Relaxed structures: MnN2O6

A uniaxial stress strained MnN2O6 along [111]. Positive strain is tensile. The atoms and the rest of the lattice relaxed, so that the only stress is the imposed one.

MnN2O6 (Pa-3), -2% uniaxial strain along [111], spin-polarized, relaxed in PBEsol (VASP):
{"group": "R-3", "cell": {"a": 10.872, "c": 12.974}, "sites": [["Mn", "3a", 0, 0, 0], ["Mn", "9e", 0, 0.5, 0], ["N", "6c", 0, 0, 0.3253], ["N", "18f", 0.0494, 0.6006, 0.7727], ["O", "18f", 0.0057, 0.8871, 0.6748], ["O", "18f", 0.0176, 0.6413, 0.6912], ["O", "18f", 0.0357, 0.4425, 0.1525], ["O", "18f", 0.0639, 0.8965, 0.1129]]}

MnN2O6 (Pa-3), -1% uniaxial strain along [111], spin-polarized, relaxed in PBEsol (VASP):
{"group": "R-3", "cell": {"a": 10.838, "c": 13.107}, "sites": [["Mn", "3a", 0, 0, 0], ["Mn", "9e", 0, 0.5, 0], ["N", "6c", 0, 0, 0.3251], ["N", "18f", 0.0496, 0.6003, 0.7739], ["O", "18f", 0.0062, 0.887, 0.675], ["O", "18f", 0.0171, 0.6404, 0.6932], ["O", "18f", 0.034, 0.4401, 0.151], ["O", "18f", 0.0666, 0.8988, 0.1128]]}

MnN2O6 (Pa-3), +1% uniaxial strain along [111], spin-polarized, relaxed in PBEsol (VASP):
{"group": "R-3", "cell": {"a": 10.776, "c": 13.372}, "sites": [["Mn", "3a", 0, 0, 0], ["Mn", "9e", 0, 0.5, 0], ["N", "6c", 0, 0, 0.3247], ["N", "18f", 0.0502, 0.4507, 0.776], ["O", "18f", 0.0071, 0.1203, 0.6754], ["O", "18f", 0.016, 0.3771, 0.6971], ["O", "18f", 0.0304, 0.5943, 0.1485], ["O", "18f", 0.0714, 0.1684, 0.1125]]}

MnN2O6 (Pa-3), +2% uniaxial strain along [111], spin-polarized, relaxed in PBEsol (VASP):
{"group": "R-3", "cell": {"a": 10.746, "c": 13.504}, "sites": [["Mn", "3a", 0, 0, 0], ["Mn", "9e", 0, 0.5, 0], ["N", "6c", 0, 0, 0.3245], ["N", "18f", 0.0505, 0.4513, 0.7769], ["O", "18f", 0.0076, 0.1208, 0.6756], ["O", "18f", 0.0155, 0.3771, 0.6989], ["O", "18f", 0.0286, 0.5942, 0.1475], ["O", "18f", 0.0732, 0.1686, 0.1124]]}

MnN2O6 (Pa-3), +2% uniaxial strain along [111], other dimensions held, spin-polarized, relaxed in PBEsol (VASP):
{"group": "R-3", "cell": {"a": 10.81, "c": 13.504}, "sites": [["Mn", "3a", 0, 0, 0], ["Mn", "9e", 0, 0.5, 0], ["N", "6c", 0, 0, 0.325], ["N", "18f", 0.0506, 0.4507, 0.7766], ["O", "18f", 0.006, 0.1194, 0.675], ["O", "18f", 0.0149, 0.3762, 0.6988], ["O", "18f", 0.028, 0.5932, 0.1477], ["O", "18f", 0.0711, 0.1684, 0.1117]]}
